Relaxed structures: Pb7S5Se2

In Pb7S5Se2, every Pb atom was replaced by Ge or Sn. Each began in the structure of Pb7S5Se2, and the atoms and the lattice relaxed within its symmetry.

Pb7S5Se2 (R-3m), relaxed in rMS-RPBEl (VASP):
{"group": "R-3m", "cell": {"a": 4.285, "c": 73.48}, "sites": [["Pb", "3b", 0, 0, 0.5], ["Pb", "6c", 0, 0, 0.0733], ["Pb", "6c", 0, 0, 0.2134], ["Pb", "6c", 0, 0, 0.3566], ["S", "3a", 0, 0, 0], ["S", "6c", 0, 0, 0.1433], ["S", "6c", 0, 0, 0.4299], ["Se", "6c", 0, 0, 0.2851]]}

Pb7S5Se2 (R-3m), relaxed in r2SCAN+SOC (our DFT code):
{"group": "R-3m", "cell": {"a": 4.256, "c": 72.965}, "sites": [["Pb", "3b", 0, 0, 0.5], ["Pb", "6c", 0, 0, 0.0734], ["Pb", "6c", 0, 0, 0.2133], ["Pb", "6c", 0, 0, 0.3566], ["S", "3a", 0, 0, 0], ["S", "6c", 0, 0, 0.1433], ["S", "6c", 0, 0, 0.43], ["Se", "6c", 0, 0, 0.285]]}

Pb7S5Se2 (R-3m), relaxed in HSE06 (our DFT code):
{"group": "R-3m", "cell": {"a": 4.26, "c": 73.087}, "sites": [["Pb", "3b", 0, 0, 0.5], ["Pb", "6c", 0, 0, 0.0734], ["Pb", "6c", 0, 0, 0.2134], ["Pb", "6c", 0, 0, 0.3566], ["S", "3a", 0, 0, 0], ["S", "6c", 0, 0, 0.1433], ["S", "6c", 0, 0, 0.43], ["Se", "6c", 0, 0, 0.285]]}

Pb7S5Se2 (R-3m), relaxed in B3LYP+SOC (our DFT code):
{"group": "R-3m", "cell": {"a": 4.335, "c": 74.371}, "sites": [["Pb", "3b", 0, 0, 0.5], ["Pb", "6c", 0, 0, 0.0733], ["Pb", "6c", 0, 0, 0.2134], ["Pb", "6c", 0, 0, 0.3566], ["S", "3a", 0, 0, 0], ["S", "6c", 0, 0, 0.1433], ["S", "6c", 0, 0, 0.43], ["Se", "6c", 0, 0, 0.285]]}

Pb7S5Se2 (R-3m), relaxed in LDA (CP2K):
{"group": "R-3m", "cell": {"a": 4.148, "c": 71.049}, "sites": [["Pb", "3b", 0, 0, 0.5], ["Pb", "6c", 0, 0, 0.0734], ["Pb", "6c", 0, 0, 0.2133], ["Pb", "6c", 0, 0, 0.3566], ["S", "3a", 0, 0, 0], ["S", "6c", 0, 0, 0.1433], ["S", "6c", 0, 0, 0.43], ["Se", "6c", 0, 0, 0.285]]}

Ge7S5Se2 (R-3m), unstable to distortion according to a learned potential, relaxed in HSE06 (our DFT code):
{"group": "R-3m", "cell": {"a": 3.866, "c": 66.285}, "sites": [["Ge", "3b", 0, 0, 0.5], ["Ge", "6c", 0, 0, 0.0736], ["Ge", "6c", 0, 0, 0.2132], ["Ge", "6c", 0, 0, 0.3566], ["S", "3a", 0, 0, 0], ["S", "6c", 0, 0, 0.1433], ["S", "6c", 0, 0, 0.4301], ["Se", "6c", 0, 0, 0.285]]}

Ge7S5Se2 (R-3m), unstable to distortion according to a learned potential, relaxed in B3LYP+SOC (our DFT code):
{"group": "R-3m", "cell": {"a": 3.961, "c": 67.948}, "sites": [["Ge", "3a", 0, 0, 0], ["Ge", "6c", 0, 0, 0.1434], ["Ge", "6c", 0, 0, 0.2867], ["Ge", "6c", 0, 0, 0.4266], ["S", "3b", 0, 0, 0.5], ["S", "6c", 0, 0, 0.07], ["S", "6c", 0, 0, 0.3567], ["Se", "6c", 0, 0, 0.215]]}

Sn7S5Se2 (R-3m), relaxed in rMS-RPBEl (VASP):
{"group": "R-3m", "cell": {"a": 4.169, "c": 71.316}, "sites": [["S", "3a", 0, 0, 0], ["S", "6c", 0, 0, 0.1433], ["S", "6c", 0, 0, 0.43], ["Se", "6c", 0, 0, 0.285], ["Sn", "3b", 0, 0, 0.5], ["Sn", "6c", 0, 0, 0.0734], ["Sn", "6c", 0, 0, 0.2134], ["Sn", "6c", 0, 0, 0.3566]]}

Sn7S5Se2 (R-3m), relaxed in r2SCAN+SOC (our DFT code):
{"group": "R-3m", "cell": {"a": 4.149, "c": 71.063}, "sites": [["S", "3a", 0, 0, 0], ["S", "6c", 0, 0, 0.1434], ["S", "6c", 0, 0, 0.4302], ["Se", "6c", 0, 0, 0.2849], ["Sn", "3b", 0, 0, 0.5], ["Sn", "6c", 0, 0, 0.0735], ["Sn", "6c", 0, 0, 0.2133], ["Sn", "6c", 0, 0, 0.3566]]}

Sn7S5Se2 (R-3m), relaxed in HSE06 (our DFT code):
{"group": "R-3m", "cell": {"a": 4.148, "c": 71.059}, "sites": [["S", "3a", 0, 0, 0], ["S", "6c", 0, 0, 0.1433], ["S", "6c", 0, 0, 0.4301], ["Se", "6c", 0, 0, 0.285], ["Sn", "3b", 0, 0, 0.5], ["Sn", "6c", 0, 0, 0.0735], ["Sn", "6c", 0, 0, 0.2133], ["Sn", "6c", 0, 0, 0.3566]]}

Sn7S5Se2 (R-3m), relaxed in B3LYP+SOC (our DFT code):
{"group": "R-3m", "cell": {"a": 4.249, "c": 73.028}, "sites": [["S", "3a", 0, 0, 0], ["S", "6c", 0, 0, 0.1433], ["S", "6c", 0, 0, 0.4299], ["Se", "6c", 0, 0, 0.285], ["Sn", "3b", 0, 0, 0.5], ["Sn", "6c", 0, 0, 0.0734], ["Sn", "6c", 0, 0, 0.2133], ["Sn", "6c", 0, 0, 0.3566]]}

Sn7S5Se2 (R-3m), relaxed in LDA (CP2K):
{"group": "R-3m", "cell": {"a": 4.07, "c": 69.648}, "sites": [["S", "3a", 0, 0, 0], ["S", "6c", 0, 0, 0.1434], ["S", "6c", 0, 0, 0.4302], ["Se", "6c", 0, 0, 0.2849], ["Sn", "3b", 0, 0, 0.5], ["Sn", "6c", 0, 0, 0.0736], ["Sn", "6c", 0, 0, 0.2132], ["Sn", "6c", 0, 0, 0.3566]]}

Sn7S5Se2 (R-3m), held on the lattice of Pb7S5Se2, relaxed in HSE06 (our DFT code):
{"group": "R-3m", "cell": {"a": 4.26, "c": 73.084}, "sites": [["S", "3a", 0, 0, 0], ["S", "6c", 0, 0, 0.1433], ["S", "6c", 0, 0, 0.4299], ["Se", "6c", 0, 0, 0.285], ["Sn", "3b", 0, 0, 0.5], ["Sn", "6c", 0, 0, 0.0734], ["Sn", "6c", 0, 0, 0.2133], ["Sn", "6c", 0, 0, 0.3566]]}

Sn7S5Se2 (R-3m), held on the lattice of Pb7S5Se2, relaxed in B3LYP+SOC (our DFT code):
{"group": "R-3m", "cell": {"a": 4.335, "c": 74.368}, "sites": [["S", "3b", 0, 0, 0.5], ["S", "6c", 0, 0, 0.0701], ["S", "6c", 0, 0, 0.3567], ["Se", "6c", 0, 0, 0.215], ["Sn", "3a", 0, 0, 0], ["Sn", "6c", 0, 0, 0.1434], ["Sn", "6c", 0, 0, 0.2866], ["Sn", "6c", 0, 0, 0.4267]]}
